Relaxed structures: Cu2ZnSnSe4

One point defect at a time was put into Cu2ZnSnSe4: Cu vacancy (site 1 of 2); Cu vacancy (site 2 of 2); Cu-on-Sn antisite. The perfect cell has 32 atoms. Its lattice was held, and the atoms relaxed.

Cu2ZnSnSe4 (I-4), relaxed in PBE (GPAW):
{"group": "I-4", "cell": {"a": 5.769, "c": 11.527}, "sites": [["Cu", "2a", 0, 0, 0], ["Cu", "2c", 0, 0.5, 0.25], ["Se", "8g", 0.2327, 0.7592, 0.1301], ["Sn", "2b", 0, 0, 0.5], ["Zn", "2d", 0, 0.5, 0.75]]}

A neutral Cu vacancy (site 1 of 2) in Cu2ZnSnSe4 (I-4), 32-atom cell, relaxed in PBE (GPAW):
{"group": "I-4", "cell": {"a": 8.158, "c": 23.054}, "sites": [["Cu", "2b", 0, 0, 0.5], ["Cu", "2c", 0, 0.5, 0.25], ["Cu", "2d", 0, 0.5, 0.75], ["Cu", "8g", 0.2417, 0.2512, 0.8771], ["Se", "8g", 0.0087, 0.2368, 0.9425], ["Se", "8g", 0.0127, 0.7454, 0.1892], ["Se", "8g", 0.0144, 0.7461, 0.6898], ["Se", "8g", 0.0146, 0.2474, 0.4401], ["Sn", "8g", 0.2466, 0.7482, 0.8767], ["Zn", "4e", 0, 0, 0.2494], ["Zn", "4f", 0, 0.5, 0.505]]}

A neutral Cu vacancy (site 2 of 2) in Cu2ZnSnSe4 (I-4), 32-atom cell, relaxed in PBE (GPAW):
{"group": "I-4", "cell": {"a": 8.158, "c": 23.054}, "sites": [["Cu", "2a", 0, 0, 0], ["Cu", "2c", 0, 0.5, 0.25], ["Cu", "2d", 0, 0.5, 0.75], ["Cu", "8g", 0.2431, 0.7493, 0.3769], ["Se", "8g", 0.0027, 0.7693, 0.4377], ["Se", "8g", 0.0039, 0.2636, 0.6843], ["Se", "8g", 0.0051, 0.7609, 0.9354], ["Se", "8g", 0.0053, 0.2631, 0.1847], ["Sn", "4e", 0, 0, 0.2504], ["Sn", "4f", 0, 0.5, 0.0035], ["Zn", "8g", 0.2446, 0.2519, 0.3771]]}

A neutral Cu-on-Sn antisite in Cu2ZnSnSe4 (I-4), 32-atom cell, relaxed in PBE (GPAW):
{"group": "I-4", "cell": {"a": 8.158, "c": 23.054}, "sites": [["Cu", "2a", 0, 0, 0], ["Cu", "4e", 0, 0, 0.2506], ["Cu", "4f", 0, 0.5, 0.5049], ["Cu", "8g", 0.2425, 0.2512, 0.8776], ["Se", "8g", 0.0033, 0.763, 0.6836], ["Se", "8g", 0.0038, 0.2649, 0.4357], ["Se", "8g", 0.0047, 0.7646, 0.1841], ["Se", "8g", 0.0068, 0.2477, 0.9406], ["Sn", "2b", 0, 0, 0.5], ["Sn", "2c", 0, 0.5, 0.25], ["Sn", "2d", 0, 0.5, 0.75], ["Zn", "8g", 0.2377, 0.7504, 0.8792]]}
